Relaxed structures: Hg3STe2

Films of Hg3STe2 with (010) faces were cut to different thicknesses. Each has the bulk's composition, and bare surfaces. Indices refer to the conventional cell of the ordered crystal (Imm2). On the cubic axes of the simpler crystal in which S and Te aren't told apart, (010) is of the type {110}. The in-plane lattice was held at the bulk's, and all atoms relaxed.

The (010) surface of Hg3STe2 (Imm2), 6.7 Å film, relaxed in r2SCAN:
6
Lattice="6.3084 0 0 0 4.5077 0 0 0 17.4506" pbc="T T F"
Te 1.432 2.254 6.273
Hg 0.019 0 7.078
S 4.397 0 8.725
Hg 2.834 2.254 8.725
Hg 0.019 0 10.372
Te 1.432 2.254 11.177

The (010) surface of Hg3STe2 (Imm2), 6.7 Å film, relaxed in PBEsol:
6
Lattice="6.2565 0 0 0 4.461 0 0 0 17.4506" pbc="T T F"
Te 1.42 2.23 6.297
Hg 0.016 0 7.102
S 4.348 0 8.725
Hg 2.83 2.23 8.725
Hg 0.016 0 10.349
Te 1.42 2.23 11.153

The (010) surface of Hg3STe2 (Imm2), 13.4 Å film, relaxed in r2SCAN:
12
Lattice="6.3084 0 0 0 4.5077 0 0 0 24.1539" pbc="T T F"
Te 1.431 2.254 6.236
Hg 0.122 0 7.199
Hg 3.09 2.254 8.487
S 4.472 0 8.764
Te 1.369 2.254 10.822
Hg 5.958 0 10.934
Hg 2.803 2.254 13.22
Te 4.524 0 13.332
S 1.318 2.254 15.39
Hg 6.244 0 15.667
Hg 3.276 2.254 16.955
Te 4.585 0 17.918

The (010) surface of Hg3STe2 (Imm2), 13.4 Å film, relaxed in PBEsol:
12
Lattice="6.2565 0 0 0 4.461 0 0 0 24.1539" pbc="T T F"
Te 1.423 2.23 6.296
Hg 0.113 0 7.242
Hg 3.055 2.23 8.547
S 4.425 0 8.792
Hg 5.92 0 10.908
Te 1.37 2.23 10.856
Hg 2.792 2.23 13.246
Te 4.498 0 13.298
S 1.297 2.23 15.362
Hg 6.183 0 15.607
Hg 3.242 2.23 16.912
Te 4.551 0 17.858

The (010) surface of Hg3STe2 (Imm2), 20.1 Å film, relaxed in r2SCAN:
18
Lattice="6.3084 0 0 0 4.5077 0 0 0 30.8571" pbc="T T F"
Te 1.469 2.254 6.208
Hg 0.145 0 7.143
Hg 3.082 2.254 8.495
S 4.492 0 8.703
Hg 6.012 0 10.815
Te 1.42 2.254 10.848
Te 4.538 0 13.216
Hg 2.828 2.254 13.315
Hg 6.302 0 15.429
S 1.358 2.254 15.429
Hg 2.828 2.254 17.543
Te 4.538 0 17.641
Hg 6.012 0 20.042
Te 1.42 2.254 20.009
S 4.492 0 22.154
Hg 3.082 2.254 22.362
Hg 0.145 0 23.714
Te 1.469 2.254 24.649

The (010) surface of Hg3STe2 (Imm2), 20.1 Å film, relaxed in PBEsol:
18
Lattice="6.2565 0 0 0 4.461 0 0 0 30.8571" pbc="T T F"
Te 1.449 2.23 6.295
Hg 0.127 0 7.219
Hg 3.053 2.23 8.567
S 4.439 0 8.771
Hg 5.963 0 10.84
Te 1.413 2.23 10.9
Te 4.515 0 13.233
Hg 2.817 2.23 13.339
Hg 0.01 0 15.429
S 1.357 2.23 15.429
Hg 2.817 2.23 17.519
Te 4.515 0 17.624
Hg 5.963 0 20.017
Te 1.413 2.23 19.957
S 4.439 0 22.086
Hg 3.053 2.23 22.29
Hg 0.127 0 23.638
Te 1.449 2.23 24.562
